Crystal record: Ca2Pd3Sb2 (C2/m)

The starting structure is a calculated one from the Alexandria database (agm003311491).

Method
We optimised the atoms and lattice with plane-wave r2SCAN in our DFT code, keeping the symmetry. We then ran the hybrid HSE06 (our DFT code) on the result. For comparison we relaxed it with PBEsol (our DFT code) and the machine-learned potential PET-MAD-S 1.6.

Computing times, on virtual CPUs of a shared AMD EPYC server
Method | k-points | One run
r2SCAN (our DFT code) | 10×10×6 | 2.6 min on 1 CPU
r2SCAN (VASP) | 10×10×6 | not given
PBEsol (our DFT code) | 10×10×6 | 84 s on 1 CPU
r2SCAN+SOC (our DFT code) | 10×10×6 | 2.4 min on 4 CPUs
MS-PBEl (VASP) | 10×10×6 | not given
HSE06 (our DFT code) | 10×10×6 | 61 s on 12 CPUs
HISS (our DFT code) | 10×10×6 | 64 s on 12 CPUs
PET-MAD-S 1.6 | n/a | under 1 s on 1 CPU
One run is the wall time to compute the 7-atom cell from scratch, at fixed geometry with those k-points, plus any analysis of its bands, orbitals and charges, which differs between methods.

HSE06 tends to make a metal's bands too wide and its moments too large, so a GGA is often nearer to measurement. The density of states is a broadened average over interpolated bands, and can be 20% or more from the value at the Fermi level itself.

Structure
data_Ca2Pd3Sb2
_symmetry_space_group_name_H-M 'C2/m'
_symmetry_Int_Tables_number 12
_cell_length_a 10.897
_cell_length_b 4.346
_cell_length_c 6.98
_cell_angle_alpha 90
_cell_angle_beta 112.88
_cell_angle_gamma 90
loop_
_atom_site_label
_atom_site_fract_x
_atom_site_fract_y
_atom_site_fract_z
Ca1 0.3662 0 0.2471
Pd1 0 0 0
Pd2 0.1148 0 0.4351
Sb1 0.6491 0 0.2298

Properties
Property | r2SCAN | HSE06 | PBEsol | PET-MAD-S 1.6
Formation energy (eV/atom) | −0.824 | n/a | −0.777 | −0.836
Volume per atom (Å³) | 21.75 | n/a | 21.13 | 21.69
Bulk modulus (GPa) | n/a | n/a | 82 | 76
Density of states at E_F (states/eV per atom) | 0.40 | 0.33 | 0.44 | n/a
Shear modulus (GPa) | n/a | n/a | 26 | 28
Debye temperature from elasticity (K) | n/a | n/a | 231 | 239
Highest phonon at Γ (cm⁻¹) | n/a | n/a | 220 | 222

It has no band gap in r2SCAN. It has none in HSE06 or HISS either.

Stability
At 0 K, PBEsol finds no imaginary vibration at the zone centre.